Relaxed structures: MgMnO3

One point defect at a time was put into MgMnO3: Mn interstitial; Li interstitial. The perfect cell has 40 atoms. Its lattice was held, and the atoms relaxed.

MgMnO3 (R-3), spin-polarized, relaxed in PBEsol (VASP):
{"group": "R-3", "cell": {"a": 4.927, "c": 13.666}, "sites": [["Mg", "6c", 0, 0, 0.1407], ["Mn", "6c", 0, 0, 0.3422], ["O", "18f", 0.0169, 0.3767, 0.9223]]}

A neutral Mn interstitial in MgMnO3 (R-3), 40-atom cell, spin-polarized, relaxed in PBEsol (VASP):
{"group": "R3", "cell": {"a": 9.855, "c": 13.666}, "sites": [["Mg", "3a", 0, 0, 0.1354], ["Mg", "3a", 0, 0, 0.8654], ["Mg", "9b", 0.0095, 0.503, 0.8587], ["Mg", "9b", 0.1703, 0.8282, 0.4774], ["Mn", "3a", 0, 0, 0.3283], ["Mn", "3a", 0, 0, 0.4956], ["Mn", "3a", 0, 0, 0.6701], ["Mn", "9b", 0.001, 0.5007, 0.6577], ["Mn", "9b", 0.1661, 0.8318, 0.6783], ["O", "9b", 0.0069, 0.656, 0.7434], ["O", "9b", 0.013, 0.8504, 0.5812], ["O", "9b", 0.0142, 0.1908, 0.0787], ["O", "9b", 0.0161, 0.1588, 0.7496], ["O", "9b", 0.0212, 0.3426, 0.5908], ["O", "9b", 0.1533, 0.6754, 0.5899], ["O", "9b", 0.1624, 0.1417, 0.2496], ["O", "9b", 0.1664, 0.0104, 0.413]]}

A neutral Li interstitial in MgMnO3 (R-3), 40-atom cell, spin-polarized, relaxed in PBEsol (VASP):
{"group": "R-3", "cell": {"a": 9.855, "c": 13.666}, "sites": [["Li", "3b", 0, 0, 0.5], ["Mg", "6c", 0, 0, 0.136], ["Mg", "18f", 0.0029, 0.5015, 0.8586], ["Mn", "6c", 0, 0, 0.3324], ["Mn", "18f", 0.0012, 0.5012, 0.3424], ["O", "18f", 0.0086, 0.1894, 0.0771], ["O", "18f", 0.0101, 0.6877, 0.0772], ["O", "18f", 0.0166, 0.1605, 0.7488], ["O", "18f", 0.0187, 0.8483, 0.5888]]}
